Relaxed structures: Cu2VTeS3

Biaxial strain was applied to Cu2VTeS3 in the (001) plane. Positive strain is tensile. Indices refer to the conventional cell of the ordered crystal (Cm). The atoms and the rest of the lattice relaxed, so that the only stress is the imposed one.

Cu2VTeS3 (Cm), relaxed in vdW-DF-cx (SIESTA):
{"group": "Cm", "cell": {"a": 7.513, "b": 7.879, "c": 5.14, "beta": 94.56}, "sites": [["Cu", "4b", 0.2395, 0.2643, 0.0078], ["S", "2a", 0.2563, 0.5, 0.7509], ["S", "4b", 0.0063, 0.2277, 0.2584], ["Te", "2a", 0.2531, 0, 0.7044], ["V", "2a", 0.4988, 0.5, 0.0122]]}

Cu2VTeS3 (Cm), -0.75% biaxial strain in the (001) plane, relaxed in r2SCAN+D3(BJ) (our DFT code):
{"group": "Cm", "cell": {"a": 7.479, "b": 7.79, "c": 5.207, "beta": 94.42}, "sites": [["Cu", "4b", 0.2429, 0.2599, 0.0078], ["S", "2a", 0.2525, 0.5, 0.7662], ["S", "4b", 0.0078, 0.2305, 0.2474], ["Te", "2a", 0.249, 0, 0.7116], ["V", "2a", 0.4972, 0.5, 0.0118]]}

Cu2VTeS3 (Cm), -0.75% biaxial strain in the (001) plane, relaxed in rVV10 (our DFT code):
{"group": "Cm", "cell": {"a": 7.554, "b": 7.904, "c": 5.298, "beta": 94.15}, "sites": [["Cu", "4b", 0.2426, 0.2599, 0.0075], ["S", "2a", 0.253, 0.5, 0.7644], ["S", "4b", 0.0075, 0.2277, 0.2507], ["Te", "2a", 0.2498, 0, 0.708], ["V", "2a", 0.497, 0.5, 0.0112]]}

Cu2VTeS3 (Cm), -0.75% biaxial strain in the (001) plane, relaxed in HSE06+D3(BJ) (our DFT code):
{"group": "Cm", "cell": {"a": 7.409, "b": 7.754, "c": 4.927, "beta": 96.06}, "sites": [["Cu", "4b", 0.2384, 0.2636, 0.0042], ["S", "2a", 0.2573, 0.5, 0.7444], ["S", "4b", 0.0084, 0.2314, 0.2621], ["Te", "2a", 0.2499, 0, 0.705], ["V", "2a", 0.4992, 0.5, 0.018]]}

Cu2VTeS3 (Cm), -0.75% biaxial strain in the (001) plane, relaxed in vdW-DF-cx (SIESTA):
{"group": "Cm", "cell": {"a": 7.456, "b": 7.819, "c": 5.183, "beta": 94.52}, "sites": [["Cu", "4b", 0.2607, 0.2356, 0.9923], ["S", "2a", 0.2436, 0, 0.2494], ["S", "4b", 0.4936, 0.2719, 0.7409], ["Te", "2a", 0.2469, 0.5, 0.2964], ["V", "2a", 0.0007, 0, 0.9876]]}

Cu2VTeS3 (Cm), +0.75% biaxial strain in the (001) plane, relaxed in r2SCAN+D3(BJ) (our DFT code):
{"group": "Cm", "cell": {"a": 7.592, "b": 7.908, "c": 5.122, "beta": 94.33}, "sites": [["Cu", "4b", 0.2436, 0.2598, 0.0084], ["S", "2a", 0.2526, 0.5, 0.7678], ["S", "4b", 0.0073, 0.23, 0.2456], ["Te", "2a", 0.2493, 0, 0.713], ["V", "2a", 0.4963, 0.5, 0.0114]]}

Cu2VTeS3 (Cm), +0.75% biaxial strain in the (001) plane, relaxed in rVV10 (our DFT code):
{"group": "Cm", "cell": {"a": 7.668, "b": 8.023, "c": 5.216, "beta": 94.06}, "sites": [["Cu", "4b", 0.2432, 0.2599, 0.0081], ["S", "2a", 0.2533, 0.5, 0.7657], ["S", "4b", 0.0071, 0.227, 0.249], ["Te", "2a", 0.25, 0, 0.7093], ["V", "2a", 0.4961, 0.5, 0.0106]]}

Cu2VTeS3 (Cm), +0.75% biaxial strain in the (001) plane, relaxed in HSE06+D3(BJ) (our DFT code):
{"group": "Cm", "cell": {"a": 7.52, "b": 7.871, "c": 4.862, "beta": 95.74}, "sites": [["Cu", "4b", 0.2395, 0.263, 0.0049], ["S", "2a", 0.2576, 0.5, 0.7466], ["S", "4b", 0.0076, 0.2299, 0.2602], ["Te", "2a", 0.25, 0, 0.7061], ["V", "2a", 0.498, 0.5, 0.0171]]}

Cu2VTeS3 (Cm), +0.75% biaxial strain in the (001) plane, relaxed in vdW-DF-cx (SIESTA):
{"group": "Cm", "cell": {"a": 7.568, "b": 7.937, "c": 5.102, "beta": 94.45}, "sites": [["Cu", "4b", 0.2402, 0.2639, 0.0081], ["S", "2a", 0.2563, 0.5, 0.7521], ["S", "4b", 0.0062, 0.2274, 0.2575], ["Te", "2a", 0.2526, 0, 0.7046], ["V", "2a", 0.4982, 0.5, 0.012]]}

Cu2VTeS3 (Cm), +1.5% biaxial strain in the (001) plane, relaxed in r2SCAN+D3(BJ) (our DFT code):
{"group": "Cm", "cell": {"a": 7.648, "b": 7.967, "c": 5.083, "beta": 94.24}, "sites": [["Cu", "4b", 0.2439, 0.2597, 0.0087], ["S", "2a", 0.2529, 0.5, 0.7686], ["S", "4b", 0.007, 0.2296, 0.2446], ["Te", "2a", 0.2494, 0, 0.7136], ["V", "2a", 0.4959, 0.5, 0.0112]]}

Cu2VTeS3 (Cm), +1.5% biaxial strain in the (001) plane, relaxed in rVV10 (our DFT code):
{"group": "Cm", "cell": {"a": 7.725, "b": 8.083, "c": 5.174, "beta": 94.05}, "sites": [["Cu", "4b", 0.2435, 0.2599, 0.0084], ["S", "2a", 0.2534, 0.5, 0.7663], ["S", "4b", 0.0069, 0.2267, 0.2482], ["Te", "2a", 0.2501, 0, 0.71], ["V", "2a", 0.4957, 0.5, 0.0104]]}

Cu2VTeS3 (Cm), +1.5% biaxial strain in the (001) plane, relaxed in HSE06+D3(BJ) (our DFT code):
{"group": "Cm", "cell": {"a": 7.575, "b": 7.929, "c": 4.83, "beta": 95.56}, "sites": [["Cu", "4b", 0.26, 0.2372, 0.9948], ["S", "2a", 0.2422, 0, 0.2523], ["S", "4b", 0.4928, 0.2708, 0.7407], ["Te", "2a", 0.2499, 0.5, 0.2934], ["V", "2a", 0.0025, 0, 0.9833]]}

Cu2VTeS3 (Cm), +1.5% biaxial strain in the (001) plane, relaxed in vdW-DF-cx (SIESTA):
{"group": "Cm", "cell": {"a": 7.624, "b": 7.996, "c": 5.048, "beta": 94.35}, "sites": [["Cu", "4b", 0.2404, 0.2637, 0.0083], ["S", "2a", 0.2567, 0.5, 0.7522], ["S", "4b", 0.0057, 0.2273, 0.2572], ["Te", "2a", 0.2532, 0, 0.7047], ["V", "2a", 0.4978, 0.5, 0.0121]]}

Cu2VTeS3 (Cm), +1.5% biaxial strain in the (001) plane, other dimensions held, relaxed in r2SCAN+D3(BJ) (our DFT code):
{"group": "Cm", "cell": {"a": 7.649, "b": 7.967, "c": 5.165, "beta": 94.45}, "sites": [["Cu", "4b", 0.2558, 0.2406, 0.9912], ["S", "2a", 0.2479, 0, 0.2278], ["S", "4b", 0.4919, 0.2712, 0.7581], ["Te", "2a", 0.2524, 0.5, 0.2841], ["V", "2a", 0.0042, 0, 0.9896]]}

Cu2VTeS3 (Cm), +1.5% biaxial strain in the (001) plane, other dimensions held, relaxed in rVV10 (our DFT code):
{"group": "Cm", "cell": {"a": 7.726, "b": 8.083, "c": 5.257, "beta": 94.16}, "sites": [["Cu", "4b", 0.2439, 0.2594, 0.0086], ["S", "2a", 0.2529, 0.5, 0.77], ["S", "4b", 0.0079, 0.2258, 0.2455], ["Te", "2a", 0.2481, 0, 0.7119], ["V", "2a", 0.4956, 0.5, 0.0098]]}

Cu2VTeS3 (Cm), +1.5% biaxial strain in the (001) plane, other dimensions held, relaxed in HSE06+D3(BJ) (our DFT code):
{"group": "Cm", "cell": {"a": 7.577, "b": 7.929, "c": 4.894, "beta": 95.97}, "sites": [["Cu", "4b", 0.2402, 0.2626, 0.0056], ["S", "2a", 0.2567, 0.5, 0.75], ["S", "4b", 0.0085, 0.2284, 0.2571], ["Te", "2a", 0.2485, 0, 0.7091], ["V", "2a", 0.4974, 0.5, 0.0155]]}

Cu2VTeS3 (Cm), +1.5% biaxial strain in the (001) plane, other dimensions held, relaxed in vdW-DF-cx (SIESTA):
{"group": "Cm", "cell": {"a": 7.625, "b": 7.996, "c": 5.14, "beta": 94.62}, "sites": [["Cu", "4b", 0.259, 0.2369, 0.9915], ["S", "2a", 0.2446, 0, 0.2432], ["S", "4b", 0.4929, 0.2736, 0.7461], ["Te", "2a", 0.2493, 0.5, 0.2928], ["V", "2a", 0.0024, 0, 0.9888]]}
